Relaxed structures: Zr

In pure Zr, one Zr atom in 36 was replaced by Na, Ti or Nb. All runs used one cell of 36 atoms, in which the atoms and the lattice relaxed.

Na substituting for Zr in Zr (P63/mmc), 1 in 36, relaxed in r2SCAN (VASP):
{"group": "P-6m2", "cell": {"a": 9.742, "c": 10.306}, "sites": [["Na", "1a", 0, 0, 0], ["Zr", "1b", 0, 0, 0.5], ["Zr", "1c", "1/3", "2/3", 0], ["Zr", "1d", "1/3", "2/3", 0.5], ["Zr", "1e", "2/3", "1/3", 0], ["Zr", "1f", "2/3", "1/3", 0.5], ["Zr", "6l", 0.3362, 0.0025, 0], ["Zr", "6m", 0.0011, 0.3334, 0.5], ["Zr", "6n", 0.1104, 0.5552, 0.2499], ["Zr", "6n", 0.1124, 0.2248, 0.2517], ["Zr", "6n", 0.4431, 0.2216, 0.2514]]}

Na substituting for Zr in Zr (P63/mmc), 1 in 36, relaxed in PBEsol (Quantum ESPRESSO):
{"group": "P-6m2", "cell": {"a": 9.566, "c": 10.217}, "sites": [["Na", "1a", 0, 0, 0], ["Zr", "1b", 0, 0, 0.5], ["Zr", "1c", "1/3", "2/3", 0], ["Zr", "1d", "1/3", "2/3", 0.5], ["Zr", "1e", "2/3", "1/3", 0], ["Zr", "1f", "2/3", "1/3", 0.5], ["Zr", "6l", 0.3364, 0.0024, 0], ["Zr", "6m", 0.0011, 0.3332, 0.5], ["Zr", "6n", 0.1101, 0.555, 0.2499], ["Zr", "6n", 0.1126, 0.2252, 0.2521], ["Zr", "6n", 0.4432, 0.2216, 0.2514]]}

Ti substituting for Zr in Zr (P63/mmc), 1 in 36, relaxed in r2SCAN (VASP):
{"group": "P-6m2", "cell": {"a": 9.714, "c": 10.28}, "sites": [["Ti", "1a", 0, 0, 0], ["Zr", "1b", 0, 0, 0.5], ["Zr", "1c", "1/3", "2/3", 0], ["Zr", "1d", "1/3", "2/3", 0.5], ["Zr", "1e", "2/3", "1/3", 0], ["Zr", "1f", "2/3", "1/3", 0.5], ["Zr", "6l", 0.3311, 0.0016, 0], ["Zr", "6m", 0.0008, 0.3333, 0.5], ["Zr", "6n", 0.1092, 0.2185, 0.2468], ["Zr", "6n", 0.1113, 0.5557, 0.2489], ["Zr", "6n", 0.4451, 0.2226, 0.2506]]}

Ti substituting for Zr in Zr (P63/mmc), 1 in 36, relaxed in PBEsol (Quantum ESPRESSO):
{"group": "P-6m2", "cell": {"a": 9.545, "c": 10.185}, "sites": [["Ti", "1a", 0, 0, 0], ["Zr", "1b", 0, 0, 0.5], ["Zr", "1c", "1/3", "2/3", 0], ["Zr", "1d", "1/3", "2/3", 0.5], ["Zr", "1e", "2/3", "1/3", 0], ["Zr", "1f", "2/3", "1/3", 0.5], ["Zr", "6l", 0.331, 0.0015, 0], ["Zr", "6m", 0.0008, 0.3334, 0.5], ["Zr", "6n", 0.1093, 0.2187, 0.2467], ["Zr", "6n", 0.1114, 0.5557, 0.249], ["Zr", "6n", 0.445, 0.2225, 0.2506]]}

Nb substituting for Zr in Zr (P63/mmc), 1 in 36, relaxed in r2SCAN (VASP):
{"group": "P-6m2", "cell": {"a": 9.71, "c": 10.286}, "sites": [["Nb", "1a", 0, 0, 0], ["Zr", "1b", 0, 0, 0.5], ["Zr", "1c", "1/3", "2/3", 0], ["Zr", "1d", "1/3", "2/3", 0.5], ["Zr", "1e", "2/3", "1/3", 0], ["Zr", "1f", "2/3", "1/3", 0.5], ["Zr", "6l", 0.331, 0.0015, 0], ["Zr", "6m", 0.0006, 0.3339, 0.5], ["Zr", "6n", 0.1092, 0.2183, 0.2476], ["Zr", "6n", 0.1117, 0.5558, 0.2487], ["Zr", "6n", 0.4453, 0.2226, 0.2503]]}

Nb substituting for Zr in Zr (P63/mmc), 1 in 36, relaxed in PBEsol (Quantum ESPRESSO):
{"group": "P-6m2", "cell": {"a": 9.539, "c": 10.201}, "sites": [["Nb", "1a", 0, 0, 0], ["Zr", "1b", 0, 0, 0.5], ["Zr", "1c", "1/3", "2/3", 0], ["Zr", "1d", "1/3", "2/3", 0.5], ["Zr", "1e", "2/3", "1/3", 0], ["Zr", "1f", "2/3", "1/3", 0.5], ["Zr", "6l", 0.3305, 0.0013, 0], ["Zr", "6m", 0.0006, 0.3339, 0.5], ["Zr", "6n", 0.1093, 0.2186, 0.2478], ["Zr", "6n", 0.1117, 0.5558, 0.2488], ["Zr", "6n", 0.4451, 0.2226, 0.2503]]}
